Sr2RuGa3 (P63/mmc)

The starting structure is a calculated one from the Alexandria database (agm002276427).

Our DFT code relaxed the cell in r2SCAN, with our DFT code's soft PAW datasets, plane waves to 500 eV, Gaussian smearing of 0.1 eV. That geometry also served for the hybrid HSE06 (our DFT code). A copy was also relaxed with PBEsol (our DFT code).

Computing times, on virtual CPUs of a shared Intel Xeon server
Method | k-points | One run
r2SCAN (our DFT code) | 6×6×4 | 98 s on 1 CPU
r2SCAN (VASP) | 6×6×4 | not given
PBEsol (our DFT code) | 6×6×4 | 54 s on 1 CPU
r2SCAN+rVV10 (our DFT code) | 6×6×4 | 80 s on 1 CPU
HSE06 (our DFT code) | 6×6×4 | 62 s on 8 CPUs
One run is the wall time to compute the 12-atom cell from scratch, at fixed geometry with those k-points, plus any analysis of its bands, orbitals and charges, which differs between methods.

HSE06 tends to make a metal's bands too wide and its moments too large, so a GGA is often nearer to measurement. The density of states is a broadened average over interpolated bands, and can be 20% or more from the value at the Fermi level itself.

The crystal is hexagonal (P63/mmc). Its primitive cell in JSON:
{"lattice_angstrom": [[5.8372, 0.0, 0.0], [-2.9186, 5.0551, 0.0], [0.0, 0.0, 8.7815]], "species": ["Ga", "Ga", "Ga", "Ga", "Ga", "Ga", "Sr", "Sr", "Sr", "Sr", "Ru", "Ru"], "fractional": [[0.85, 0.7, 0.25], [0.15, 0.3, 0.75], [0.15, 0.85, 0.75], [0.85, 0.15, 0.25], [0.3, 0.15, 0.25], [0.7, 0.85, 0.75], [0.3333, 0.6667, 0.0483], [0.6667, 0.3333, 0.9517], [0.6667, 0.3333, 0.5483], [0.3333, 0.6667, 0.4517], [0.0, 0.0, 0.0], [0.0, 0.0, 0.5]]}

Formation energy (eV/atom): r2SCAN gives −0.411, PBEsol gives −0.381
Volume per atom (Å³): r2SCAN gives 21.59, PBEsol gives 20.76
Bulk modulus (GPa): PBEsol gives 60
Density of states within 0.4 eV of E_F (states/eV per atom): r2SCAN gives 0.54, HSE06 gives 0.45, PBEsol gives 0.57
Shear modulus (GPa): PBEsol gives 39
Debye temperature from elasticity (K): PBEsol gives 296

It has no band gap in r2SCAN, and the states at the Fermi level are mainly Ga p and Ru d. It has none in HSE06 either.

At 0 K, PBEsol finds no imaginary vibration at the zone centre.